Relaxed structures: Pb2SeTe

In Pb2SeTe, every Pb atom was replaced by Cd or Sn. Each began in the structure of Pb2SeTe, and the atoms and the lattice relaxed within its symmetry.

Cd2SeTe (R-3m), unstable to distortion according to a learned potential, relaxed in PBE (GPAW):
{"group": "R-3m", "cell": {"a": 4.161, "c": 20.775}, "sites": [["Cd", "6c", 0, 0, 0.2557], ["Se", "3a", 0, 0, 0], ["Te", "3b", 0, 0, 0.5]]}
